Relaxed structures: Mn2Pd4InSb

In Mn2Pd4InSb, every Sb atom was replaced by P, As, Pb or Bi. Each began in the structure of Mn2Pd4InSb, and the atoms and the lattice relaxed within its symmetry.

Mn2Pd4InSb (R-3m), spin-polarized, relaxed in r2SCAN:
{"group": "R-3m", "cell": {"a": 4.53, "c": 22.16}, "sites": [["In", "3a", 0, 0, 0], ["Mn", "6c", 0, 0, 0.2521], ["Pd", "6c", 0, 0, 0.1258], ["Pd", "6c", 0, 0, 0.3755], ["Sb", "3b", 0, 0, 0.5]]}

Mn2Pd4InSb (R-3m), spin-polarized, relaxed in PBEsol:
{"group": "R-3m", "cell": {"a": 4.479, "c": 21.905}, "sites": [["In", "3a", 0, 0, 0], ["Mn", "6c", 0, 0, 0.2526], ["Pd", "6c", 0, 0, 0.1263], ["Pd", "6c", 0, 0, 0.3762], ["Sb", "3b", 0, 0, 0.5]]}

Mn2Pd4InP (R-3m), spin-polarized, unstable to distortion according to a learned potential, relaxed in PBEsol:
{"group": "R-3m", "cell": {"a": 4.378, "c": 21.324}, "sites": [["In", "3a", 0, 0, 0], ["Mn", "6c", 0, 0, 0.255], ["P", "3b", 0, 0, 0.5], ["Pd", "6c", 0, 0, 0.1324], ["Pd", "6c", 0, 0, 0.3884]]}

Mn2Pd4InAs (R-3m), spin-polarized, relaxed in PBEsol:
{"group": "R-3m", "cell": {"a": 4.42, "c": 21.574}, "sites": [["As", "3b", 0, 0, 0.5], ["In", "3a", 0, 0, 0], ["Mn", "6c", 0, 0, 0.2526], ["Pd", "6c", 0, 0, 0.1291], ["Pd", "6c", 0, 0, 0.3805]]}

Mn2Pd4InPb (R-3m), spin-polarized, relaxed in PBEsol:
{"group": "R-3m", "cell": {"a": 4.496, "c": 22.152}, "sites": [["In", "3a", 0, 0, 0], ["Mn", "6c", 0, 0, 0.2516], ["Pb", "3b", 0, 0, 0.5], ["Pd", "6c", 0, 0, 0.1223], ["Pd", "6c", 0, 0, 0.3733]]}

Mn2Pd4InBi (R-3m), spin-polarized, relaxed in PBEsol:
{"group": "R-3m", "cell": {"a": 4.517, "c": 22.352}, "sites": [["Bi", "3b", 0, 0, 0.5], ["In", "3a", 0, 0, 0], ["Mn", "6c", 0, 0, 0.2526], ["Pd", "6c", 0, 0, 0.1208], ["Pd", "6c", 0, 0, 0.3725]]}

Mn2Pd4InAs (R-3m), held on the lattice of Mn2Pd4InSb, spin-polarized, relaxed in r2SCAN:
{"group": "R-3m", "cell": {"a": 4.53, "c": 22.159}, "sites": [["As", "3b", 0, 0, 0.5], ["In", "3a", 0, 0, 0], ["Mn", "6c", 0, 0, 0.2515], ["Pd", "6c", 0, 0, 0.128], ["Pd", "6c", 0, 0, 0.379]]}

Mn2Pd4InAs (R-3m), held on the lattice of Mn2Pd4InSb, spin-polarized, relaxed in PBEsol:
{"group": "R-3m", "cell": {"a": 4.479, "c": 21.905}, "sites": [["As", "3b", 0, 0, 0.5], ["In", "3a", 0, 0, 0], ["Mn", "6c", 0, 0, 0.2524], ["Pd", "6c", 0, 0, 0.1291], ["Pd", "6c", 0, 0, 0.3806]]}
